Relaxed structures: SrTaNO2

In SrTaNO2, a fraction x of the Sr atoms was replaced by Ba. Every composition used one cell of 10 atoms with 2 of these sites, and the atoms and the lattice relaxed.

SrTaNO2 (Ima2), relaxed in r2SCAN (VASP):
{"group": "Ima2", "cell": {"a": 5.723, "b": 5.753, "c": 7.99}, "sites": [["N", "4a", 0, 0, 0.2369], ["O", "4a", 0, 0, 0.7911], ["O", "4b", 0.25, 0.198, 0.5115], ["Sr", "4b", 0.25, 0.7473, 0.5016], ["Ta", "4b", 0.25, 0.2334, 0.2549]]}

BaSrTa2N2O4 (Cm), unstable to distortion according to a learned potential, relaxed in PBEsol (VASP):
{"group": "Cm", "cell": {"a": 9.878, "b": 5.755, "c": 5.781, "beta": 125.41}, "sites": [["Ba", "2a", 0.2558, 0, 0.7558], ["N", "4b", 0.4978, 0.2521, 0.2504], ["O", "2a", 0.2604, 0, 0.283], ["O", "2a", 0.2612, 0.5, 0.7259], ["O", "4b", 0.0286, 0.2549, 0.783], ["Sr", "2a", 0.2501, 0.5, 0.2477], ["Ta", "2a", 0.0056, 0, 0.0225], ["Ta", "2a", 0.0059, 0.5, 0.4904]]}

BaTaNO2 (Imma), unstable to distortion according to a learned potential, relaxed in PBEsol (VASP):
{"group": "Imma", "cell": {"a": 5.793, "b": 8.123, "c": 5.819}, "sites": [["Ba", "4a", 0, 0, 0], ["N", "4d", 0.25, 0.25, 0.75], ["O", "4b", 0, 0, 0.5], ["O", "4c", 0.25, 0.25, 0.25], ["Ta", "4e", 0, 0.25, 0.5167]]}
